Relaxed structures from a DFT study of B on P's site in InP (F-43m)

They can include metastable forms, forms that only their symmetry keeps from distorting, and reference structures, such as a clean host or a free molecule. Many lattices were held, and may come from another functional.

A supercell with the defect (1 B, 32 In and 31 P atoms, charge -2), relaxed in r2SCAN:
64
Lattice="0 11.8937 0 -11.8937 0 0 0 0 11.8937" pbc="T T T"
In -5.976 0 0.001
In -2.944 2.97 0.001
In -11.892 5.916 0.001
In -5.962 5.929 0.014
In -8.921 8.947 0.001
In -2.957 8.934 0.015
In -11.714 0.177 0.179
In -9.099 2.793 0.179
B -10.407 1.485 1.487
P -4.46 1.485 1.487
P -7.461 4.43 1.458
P -1.458 4.43 1.515
P -10.407 7.431 1.486
P -4.46 7.432 1.486
P -7.462 10.433 1.515
P -1.458 10.434 1.458
In -9.099 0.177 2.794
In -11.715 2.793 2.795
In -2.944 0 2.972
In -5.976 2.97 2.972
In -8.921 5.916 2.972
In -2.958 5.929 2.959
In -11.892 8.947 2.972
In -5.962 8.934 2.958
P -7.462 1.456 4.431
P -1.459 1.514 4.432
P -10.436 4.43 4.432
P -10.379 10.434 4.432
P -4.46 4.455 4.456
P -7.437 7.433 4.456
P -1.483 7.431 4.456
P -4.461 10.409 4.456
In -5.963 0.013 5.931
In 0.001 0 5.918
In -8.921 2.97 5.918
In -2.958 2.957 5.932
In -11.879 5.929 5.931
In -5.951 5.941 5.942
In -8.936 8.934 5.931
In -2.969 8.923 5.942
P -10.407 1.485 7.433
P -4.46 1.484 7.433
P -7.437 4.454 7.434
P -1.483 4.455 7.433
P -10.407 7.432 7.433
P -4.46 7.432 7.433
P -7.437 10.409 7.433
P -1.483 10.409 7.434
In -8.921 0 8.949
In -2.957 0.013 8.936
In -11.892 2.97 8.949
In -5.962 2.956 8.936
In -8.935 5.929 8.936
In -2.969 5.941 8.925
In -11.878 8.934 8.936
In -5.951 8.923 8.924
P -7.462 1.514 10.435
P -1.458 1.456 10.435
P -10.378 4.43 10.435
P -4.46 4.455 10.41
P -7.437 7.431 10.41
P -1.483 7.433 10.411
P -10.435 10.434 10.435
P -4.459 10.409 10.411

A supercell with the defect (1 B, 108 In and 107 P atoms, charge -2), relaxed in r2SCAN:
216
Lattice="0 17.8406 0 -17.8406 0 0 0 0 17.8406" pbc="T T T"
In -5.933 0.007 0.007
In -8.934 2.966 0.008
In -2.929 2.975 -0.002
In -11.921 5.919 0.018
In -5.941 5.941 0.002
In -0.002 5.902 -0.001
In -14.875 8.907 0.008
In -8.925 8.915 0.005
In -2.967 8.915 0.002
In -17.833 11.908 0.007
In -11.9 11.899 0.002
In -5.943 11.898 0.004
In -14.865 14.912 -0.002
In -8.926 14.873 0.002
In -2.947 14.894 0.016
In -11.938 17.839 -0.001
In -17.659 0.182 0.179
In -15.051 2.79 0.183
B -16.357 1.484 1.49
P -10.428 1.486 1.487
P -4.439 1.487 1.486
P -13.414 4.427 1.457
P -1.456 4.429 1.518
P -7.434 4.456 1.487
P -16.354 7.413 1.487
P -10.414 7.427 1.483
P -4.455 7.429 1.49
P -13.385 10.407 1.487
P -7.434 10.407 1.486
P -1.482 10.408 1.486
P -16.353 13.401 1.486
P -10.412 13.385 1.49
P -4.454 13.387 1.482
P -13.411 16.384 1.518
P -7.433 16.358 1.486
P -1.454 16.387 1.454
In -15.046 0.182 2.792
In -17.659 2.795 2.792
In -8.933 0.008 2.966
In -2.928 0 2.974
In -11.938 2.975 2.976
In -5.933 2.966 2.966
In -14.866 5.902 2.975
In -8.927 5.941 2.972
In -2.948 5.922 2.957
In -17.833 8.907 2.966
In -11.9 8.914 2.972
In -5.943 8.917 2.97
In -14.874 11.908 2.966
In -8.924 11.897 2.97
In -2.967 11.901 2.972
In -11.918 14.892 2.957
In -5.94 14.874 2.971
In 0 14.913 2.974
P -13.411 1.456 4.43
P -1.454 1.519 4.427
P -16.385 4.429 4.43
P -16.321 16.387 4.427
P -7.433 1.487 4.456
P -10.413 4.455 4.455
P -4.455 4.459 4.459
P -13.386 7.427 4.455
P -7.434 7.432 4.458
P -1.485 7.429 4.458
P -16.354 10.408 4.456
P -10.409 10.407 4.458
P -4.457 10.408 4.458
P -13.381 13.386 4.458
P -7.433 13.383 4.458
P -1.48 13.388 4.454
P -10.411 16.356 4.458
P -4.453 16.36 4.454
In -11.918 0.016 5.922
In -5.94 0.002 5.941
In 0 0 5.901
In -14.865 2.975 5.902
In -8.926 2.972 5.941
In -2.947 2.958 5.92
In -17.824 5.922 5.922
In -11.898 5.942 5.943
In -5.942 5.941 5.94
In -14.869 8.915 5.941
In -8.922 8.919 5.943
In -2.967 8.916 5.94
In -17.839 11.901 5.94
In -11.9 11.898 5.94
In -5.945 11.896 5.943
In -14.883 14.894 5.92
In -8.924 14.874 5.94
In -2.968 14.873 5.941
P -16.353 1.487 7.413
P -10.412 1.483 7.429
P -4.454 1.492 7.427
P -13.386 4.455 7.428
P -7.434 4.458 7.432
P -1.485 4.459 7.428
P -16.358 7.429 7.429
P -10.408 7.433 7.433
P -4.458 7.432 7.432
P -13.382 10.407 7.432
P -7.433 10.407 7.432
P -1.484 10.408 7.431
P -16.349 13.387 7.427
P -10.408 13.382 7.432
P -4.458 13.382 7.432
P -13.381 16.356 7.428
P -7.433 16.356 7.431
P -1.48 16.361 7.426
In -14.874 0.007 8.906
In -8.924 0.003 8.917
In -2.967 0.002 8.913
In -17.833 2.966 8.906
In -11.9 2.972 8.915
In -5.943 2.97 8.916
In -14.869 5.941 8.915
In -8.922 5.942 8.919
In -2.967 5.941 8.916
In -17.838 8.917 8.917
In -11.898 8.918 8.919
In -5.945 8.918 8.918
In -14.871 11.898 8.916
In -8.922 11.896 8.918
In -2.969 11.896 8.918
In -17.839 14.874 8.913
In -11.9 14.874 8.916
In -5.945 14.871 8.918
P -13.385 1.487 10.407
P -7.434 1.487 10.407
P -1.482 1.487 10.406
P -16.354 4.456 10.407
P -10.41 4.458 10.408
P -4.458 4.458 10.407
P -13.383 7.431 10.408
P -7.434 7.432 10.407
P -1.485 7.432 10.407
P -16.353 10.407 10.407
P -10.408 10.407 10.407
P -4.458 10.407 10.407
P -13.382 13.383 10.407
P -7.433 13.382 10.407
P -1.484 13.383 10.406
P -16.354 16.358 10.406
P -10.409 16.356 10.407
P -4.457 16.356 10.406
In -17.833 0.008 11.907
In -11.9 0.001 11.9
In -5.943 0.003 11.897
In -14.875 2.966 11.908
In -8.925 2.969 11.899
In -2.968 2.972 11.899
In -11.902 5.939 11.9
In -5.946 5.942 11.896
In 0.001 5.941 11.9
In -14.872 8.915 11.899
In -8.923 8.917 11.897
In -2.97 8.919 11.896
In -17.838 11.897 11.897
In -11.898 11.895 11.896
In -5.945 11.896 11.896
In -14.869 14.873 11.899
In -8.922 14.871 11.896
In -2.967 14.874 11.898
P -16.354 1.486 13.401
P -10.414 1.49 13.387
P -4.455 1.483 13.385
P -13.383 4.457 13.387
P -7.434 4.458 13.383
P -1.482 4.455 13.387
P -16.35 7.427 13.387
P -10.41 7.431 13.383
P -4.46 7.433 13.382
P -13.383 10.406 13.383
P -7.434 10.407 13.382
P -1.485 10.407 13.382
P -16.358 13.385 13.385
P -10.408 13.381 13.382
P -4.458 13.382 13.382
P -13.386 16.359 13.387
P -7.434 16.356 13.382
P -1.485 16.356 13.385
In -8.927 0.001 14.873
In -2.948 0.016 14.892
In -11.921 2.955 14.895
In -5.941 2.972 14.873
In -0.002 2.975 14.912
In -14.885 5.919 14.895
In -8.927 5.939 14.875
In -2.969 5.942 14.872
In -11.902 8.914 14.875
In -5.946 8.918 14.872
In 0.001 8.914 14.873
In -14.869 11.899 14.873
In -8.922 11.895 14.872
In -2.967 11.898 14.873
In -17.824 14.892 14.892
In -11.898 14.871 14.872
In -5.942 14.874 14.873
In -14.866 17.838 14.912
P -13.414 1.516 16.388
P -7.434 1.487 16.358
P -1.456 1.456 16.385
P -16.325 4.426 16.387
P -10.414 4.457 16.357
P -4.454 4.455 16.359
P -13.383 7.427 16.357
P -7.434 7.431 16.356
P -1.482 7.427 16.359
P -16.354 10.407 16.358
P -10.41 10.406 16.356
P -4.458 10.407 16.356
P -13.386 13.386 16.359
P -7.434 13.382 16.356
P -1.485 13.386 16.355
P -16.385 16.384 16.385
P -10.413 16.359 16.359
P -4.455 16.356 16.355

A supercell with the defect (1 B, 32 In and 31 P atoms, charge -2), relaxed in HSE06 with r2SCAN's correction to the forces for the k-mesh:
64
Lattice="0 11.8446 0 -11.8446 0 0 0 0 11.8446" pbc="T T T"
In -5.951 0.001 0.002
In -2.934 2.959 0.002
In -5.938 5.906 0.014
In 0.001 5.893 0.002
In -8.885 8.91 0.002
In -2.947 8.898 0.015
In -11.668 0.176 0.179
In -9.065 2.78 0.181
B -10.366 1.48 1.482
P -4.441 1.481 1.48
P -7.429 4.416 1.452
P -1.453 4.416 1.507
P -10.363 7.403 1.48
P -4.441 7.404 1.479
P -7.429 10.392 1.507
P -1.454 10.391 1.453
In -9.063 0.176 2.785
In -11.669 2.782 2.785
In -2.947 5.907 2.947
In -5.938 8.898 2.947
In -2.935 0 2.961
In -5.951 2.959 2.961
In -8.885 5.893 2.961
In 0 8.909 2.961
P -7.429 1.454 4.413
P -1.454 1.508 4.415
P -10.391 4.416 4.414
P -4.44 4.439 4.437
P -7.406 7.405 4.437
P -1.477 7.403 4.438
P -10.337 10.391 4.415
P -4.442 10.368 4.438
In -5.938 0.014 5.907
In 0 0 5.896
In -2.947 2.947 5.908
In -8.885 2.959 5.895
In -11.83 5.907 5.908
In -5.928 5.917 5.918
In -8.898 8.898 5.908
In -2.958 8.887 5.919
P -10.363 1.481 7.402
P -4.441 1.482 7.402
P -7.405 4.439 7.402
P -1.476 4.439 7.401
P -10.363 7.404 7.402
P -4.441 7.404 7.402
P -7.405 10.369 7.401
P -1.476 10.368 7.403
In -8.885 0.001 8.912
In -2.946 0.014 8.899
In -5.938 2.946 8.9
In 0.001 2.96 8.912
In -8.898 5.906 8.9
In -2.957 5.918 8.888
In -11.83 8.898 8.899
In -5.927 8.888 8.888
P -7.429 1.509 10.39
P -1.452 1.454 10.39
P -10.335 4.416 10.39
P -4.441 4.44 10.366
P -7.405 7.404 10.366
P -1.476 7.405 10.367
P -10.39 10.392 10.39
P -4.44 10.369 10.367

A supercell with the defect (1 B, 32 In and 31 P atoms, charge -2), relaxed in PBEsol with r2SCAN's correction to the forces for the k-mesh:
64
Lattice="0 11.8636 0 -11.8636 0 0 0 0 11.8636" pbc="T T T"
In -5.962 0 0.002
In -2.937 2.964 0.002
In -5.949 5.914 0.016
In 0 5.902 0.001
In -8.899 8.926 0.002
In -2.952 8.911 0.017
In -11.685 0.178 0.179
In -9.081 2.782 0.184
P -1.45 10.413 1.448
B -10.383 1.481 1.485
P -4.447 1.484 1.482
P -7.446 4.417 1.45
P -1.451 4.419 1.514
P -10.379 7.415 1.482
P -4.449 7.415 1.482
P -7.445 10.413 1.514
In -9.077 0.178 2.787
In -11.686 2.788 2.788
In -2.936 0.001 2.965
In -5.962 2.963 2.966
In -8.899 5.901 2.966
In -2.951 5.916 2.952
In -11.862 8.927 2.964
In -5.948 8.913 2.952
P -7.445 1.452 4.417
P -1.451 1.518 4.417
P -10.412 4.419 4.417
P -4.447 4.446 4.443
P -7.418 7.417 4.443
P -1.477 7.417 4.442
P -10.346 10.413 4.416
P -4.447 10.387 4.442
In -5.948 0.014 5.917
In 0.001 0.001 5.902
In -2.953 2.95 5.919
In -8.9 2.964 5.904
In -11.85 5.916 5.917
In -5.938 5.926 5.928
In -8.914 8.911 5.918
In -2.962 8.902 5.928
P -10.38 1.484 7.414
P -4.449 1.483 7.415
P -7.418 4.445 7.415
P -1.478 4.446 7.413
P -10.38 7.415 7.415
P -4.448 7.416 7.413
P -7.418 10.386 7.413
P -1.477 10.387 7.413
In -8.899 0 8.928
In -2.951 0.014 8.914
In -5.949 2.949 8.916
In 0 2.964 8.928
In -8.914 5.914 8.915
In -2.962 5.927 8.903
In -11.85 8.913 8.914
In -5.937 8.902 8.903
P -7.447 1.516 10.413
P -1.451 1.452 10.411
P -10.348 4.417 10.412
P -4.448 4.446 10.384
P -7.418 7.415 10.384
P -1.477 7.417 10.384
P -10.411 10.413 10.411
P -4.447 10.386 10.384
